Relaxed structures: Ru

In pure Ru, one Ru atom in 36 was replaced by Mg, Sb or Pb. All runs used one cell of 36 atoms, in which the atoms and the lattice relaxed.

Mg substituting for Ru in Ru (P63/mmc), 1 in 36, relaxed in r2SCAN (VASP):
{"group": "P-6m2", "cell": {"a": 8.126, "c": 8.572}, "sites": [["Mg", "1a", 0, 0, 0], ["Ru", "1b", 0, 0, 0.5], ["Ru", "1c", "1/3", "2/3", 0], ["Ru", "1d", "1/3", "2/3", 0.5], ["Ru", "1e", "2/3", "1/3", 0], ["Ru", "1f", "2/3", "1/3", 0.5], ["Ru", "6l", 0.3388, 0.0004, 0], ["Ru", "6m", 0.3354, 0.0003, 0.5], ["Ru", "6n", 0.1109, 0.5554, 0.2502], ["Ru", "6n", 0.1119, 0.2237, 0.2557], ["Ru", "6n", 0.4434, 0.2217, 0.251]]}

Mg substituting for Ru in Ru (P63/mmc), 1 in 36, relaxed in PBEsol (Quantum ESPRESSO):
{"group": "P-6m2", "cell": {"a": 8.074, "c": 8.526}, "sites": [["Mg", "1a", 0, 0, 0], ["Ru", "1b", 0, 0, 0.5], ["Ru", "1c", "1/3", "2/3", 0], ["Ru", "1d", "1/3", "2/3", 0.5], ["Ru", "1e", "2/3", "1/3", 0], ["Ru", "1f", "2/3", "1/3", 0.5], ["Ru", "6l", 0.3388, 0.0003, 0], ["Ru", "6m", 0.3353, 0.0003, 0.5], ["Ru", "6n", 0.1108, 0.5554, 0.2502], ["Ru", "6n", 0.1119, 0.2239, 0.2557], ["Ru", "6n", 0.4434, 0.2217, 0.2509]]}

Sb substituting for Ru in Ru (P63/mmc), 1 in 36, relaxed in r2SCAN (VASP):
{"group": "P-6m2", "cell": {"a": 8.148, "c": 8.586}, "sites": [["Ru", "1b", 0, 0, 0.5], ["Ru", "1c", "1/3", "2/3", 0], ["Ru", "1d", "1/3", "2/3", 0.5], ["Ru", "1e", "2/3", "1/3", 0], ["Ru", "1f", "2/3", "1/3", 0.5], ["Ru", "6l", 0.342, 0.001, 0], ["Ru", "6m", 0.3361, 0.0009, 0.5], ["Ru", "6n", 0.1106, 0.5553, 0.2507], ["Ru", "6n", 0.1131, 0.2262, 0.2566], ["Ru", "6n", 0.4444, 0.2222, 0.2518], ["Sb", "1a", 0, 0, 0]]}

Sb substituting for Ru in Ru (P63/mmc), 1 in 36, relaxed in PBEsol (Quantum ESPRESSO):
{"group": "P-6m2", "cell": {"a": 8.097, "c": 8.54}, "sites": [["Ru", "1b", 0, 0, 0.5], ["Ru", "1c", "1/3", "2/3", 0], ["Ru", "1d", "1/3", "2/3", 0.5], ["Ru", "1e", "2/3", "1/3", 0], ["Ru", "1f", "2/3", "1/3", 0.5], ["Ru", "6l", 0.3419, 0.001, 0], ["Ru", "6m", 0.3361, 0.0009, 0.5], ["Ru", "6n", 0.1106, 0.5553, 0.2508], ["Ru", "6n", 0.1132, 0.2263, 0.2567], ["Ru", "6n", 0.4444, 0.2222, 0.2517], ["Sb", "1a", 0, 0, 0]]}
